Relaxed structures: SiO2

Biaxial strain was applied to SiO2 in the (010) plane. Positive strain is tensile. The atoms and the rest of the lattice relaxed, so that the only stress is the imposed one.

SiO2 (C2/c), -1.6% biaxial strain in the (010) plane, relaxed in r2SCAN (VASP):
{"group": "C2/c", "cell": {"a": 13.585, "b": 4.863, "c": 8.584, "beta": 128.91}, "sites": [["O", "8f", 0.0594, 0.2322, 0.6759], ["O", "8f", 0.1102, 0.1566, 0.4296], ["O", "8f", 0.2112, 0.4252, 0.1809], ["Si", "4e", 0, 0.038, 0.75], ["Si", "8f", 0.1669, 0.2587, 0.6504]]}

SiO2 (C2/c), -1.6% biaxial strain in the (010) plane, relaxed in PBEsol (VASP):
{"group": "C2/c", "cell": {"a": 13.674, "b": 4.92, "c": 8.654, "beta": 128.85}, "sites": [["O", "8f", 0.0596, 0.2291, 0.1767], ["O", "8f", 0.1098, 0.1568, 0.9294], ["O", "8f", 0.2124, 0.4349, 0.6832], ["Si", "4e", 0, 0.0359, 0.25], ["Si", "8f", 0.1671, 0.2516, 0.1512]]}

SiO2 (C2/c), -0.8% biaxial strain in the (010) plane, relaxed in r2SCAN (VASP):
{"group": "C2/c", "cell": {"a": 13.696, "b": 4.859, "c": 8.654, "beta": 128.91}, "sites": [["O", "8f", 0.0619, 0.2287, 0.6813], ["O", "8f", 0.1078, 0.1591, 0.4308], ["O", "8f", 0.2112, 0.4272, 0.1836], ["Si", "4e", 0, 0.0348, 0.75], ["Si", "8f", 0.1667, 0.2566, 0.652]]}

SiO2 (C2/c), -0.8% biaxial strain in the (010) plane, relaxed in PBEsol (VASP):
{"group": "C2/c", "cell": {"a": 13.785, "b": 4.923, "c": 8.725, "beta": 128.85}, "sites": [["O", "8f", 0.0623, 0.2253, 0.6824], ["O", "8f", 0.1072, 0.1593, 0.4306], ["O", "8f", 0.2127, 0.4381, 0.1863], ["Si", "4e", 0, 0.0326, 0.75], ["Si", "8f", 0.1669, 0.2489, 0.6528]]}

SiO2 (C2/c), +0.8% biaxial strain in the (010) plane, relaxed in r2SCAN (VASP):
{"group": "C2/c", "cell": {"a": 13.917, "b": 4.861, "c": 8.794, "beta": 128.91}, "sites": [["O", "8f", 0.0681, 0.219, 0.6945], ["O", "8f", 0.102, 0.1664, 0.4332], ["O", "8f", 0.2114, 0.4323, 0.1908], ["Si", "4e", 0, 0.0259, 0.75], ["Si", "8f", 0.1664, 0.2518, 0.6557]]}

SiO2 (C2/c), +0.8% biaxial strain in the (010) plane, relaxed in PBEsol (VASP):
{"group": "C2/c", "cell": {"a": 14.008, "b": 4.941, "c": 8.865, "beta": 128.85}, "sites": [["O", "8f", 0.0688, 0.2146, 0.6963], ["O", "8f", 0.101, 0.1669, 0.433], ["O", "8f", 0.2135, 0.4466, 0.1947], ["Si", "4e", 0, 0.0232, 0.75], ["Si", "8f", 0.1667, 0.2424, 0.6567]]}

SiO2 (C2/c), +1.6% biaxial strain in the (010) plane, relaxed in r2SCAN (VASP):
{"group": "C2/c", "cell": {"a": 14.027, "b": 4.864, "c": 8.863, "beta": 128.91}, "sites": [["O", "8f", 0.0722, 0.2119, 0.7032], ["O", "8f", 0.0982, 0.1722, 0.4346], ["O", "8f", 0.2113, 0.4347, 0.1958], ["Si", "4e", 0, 0.0194, 0.75], ["Si", "8f", 0.1663, 0.2494, 0.6582]]}

SiO2 (C2/c), +1.6% biaxial strain in the (010) plane, relaxed in PBEsol (VASP):
{"group": "C2/c", "cell": {"a": 14.119, "b": 4.956, "c": 8.936, "beta": 128.85}, "sites": [["O", "8f", 0.0733, 0.2066, 0.7061], ["O", "8f", 0.0965, 0.1733, 0.4344], ["O", "8f", 0.2142, 0.4519, 0.2008], ["Si", "4e", 0, 0.016, 0.75], ["Si", "8f", 0.1666, 0.2387, 0.6594]]}

SiO2 (C2/c), +1.6% biaxial strain in the (010) plane, other dimensions held, relaxed in r2SCAN (VASP):
{"group": "C2/c", "cell": {"a": 14.027, "b": 4.859, "c": 8.863, "beta": 128.91}, "sites": [["O", "8f", 0.0723, 0.2116, 0.7036], ["O", "8f", 0.098, 0.1729, 0.4347], ["O", "8f", 0.211, 0.4336, 0.1958], ["Si", "4e", 0, 0.0189, 0.75], ["Si", "8f", 0.1663, 0.2501, 0.6583]]}

SiO2 (C2/c), +1.6% biaxial strain in the (010) plane, other dimensions held, relaxed in PBEsol (VASP):
{"group": "C2/c", "cell": {"a": 14.119, "b": 4.929, "c": 8.936, "beta": 128.85}, "sites": [["O", "8f", 0.0734, 0.2073, 0.2063], ["O", "8f", 0.0966, 0.1743, 0.9346], ["O", "8f", 0.213, 0.4465, 0.6998], ["Si", "4e", 0, 0.0157, 0.25], ["Si", "8f", 0.1665, 0.2415, 0.1593]]}
